Crystal record: TaMoIr2Co4 (Cmmm)

The starting structure is that of TaCo3 (Pm-3m), with 1/2 of the Ta replaced by Mo and 1/3 of the Co replaced by Ir in one ordered arrangement.

Method
VASP relaxed the cell in PBEsol, with PBE PAW potentials (Co, Mo_sv, Ta_pv, Ir), a 450 eV cutoff, Gaussian smearing of 0.1 eV. That geometry also served for r2SCAN (VASP) and v2-sregTM (VASP). A copy was also relaxed with the machine-learned potential PET-OMat-S.

Computing times, on virtual CPUs of a shared AMD EPYC server
Method | k-points | One run
PBEsol (VASP) | 8×8×11 | 3.4 min on 12 CPUs
r2SCAN (VASP) | 8×8×11 | 8.2 min on 12 CPUs
v2-sregTM (VASP) | 8×8×11 | 4.6 min on 12 CPUs
PET-OMat-S | n/a | under 1 s on 1 CPU
One run is the wall time to compute the 8-atom cell from scratch, at fixed geometry with those k-points, plus any analysis of its bands, orbitals and charges, which differs between methods.

v2-sregTM is a simplified and regularised form of Tao and Mo's meta-GGA. The density of states is a broadened average over interpolated bands, and can be 20% or more from the value at the Fermi level itself. The spins were started parallel, and another order may lie lower.

Structure
The crystal is orthorhombic (Cmmm). Its primitive cell in POSCAR format:
TaMoIr2Co4
1.0
0 -3.7064 -3.6375
0 3.7064 -3.6375
3.7 0 0
Co Mo Ta Ir
4 1 1 2
Direct
0 0.5 0
0.2468 0.2468 0.5
0.5 0 0
0.7532 0.7532 0.5
0 0 0
0.5 0.5 0
0.7541 0.2459 0.5
0.2459 0.7541 0.5

Properties
Property | Method and value
Formation energy (eV/atom) | PBEsol gives −0.276, PET-OMat-S gives −0.252
Spin moment per atom (μB) | PBEsol gives 0.08, r2SCAN gives 0.29, v2-sregTM gives 0.22
Volume per atom (Å³) | PBEsol gives 12.47, PET-OMat-S gives 12.91
Bulk modulus (GPa) | PET-OMat-S gives 255
Density of states at E_F (states/eV per atom) | PBEsol gives 0.80, r2SCAN gives 0.45, v2-sregTM gives 0.58

It has no band gap in PBEsol, and the states at the Fermi level are mainly Co d.

Stability
At 0 K, PET-OMat-S finds no imaginary vibration in a supercell of 64 atoms.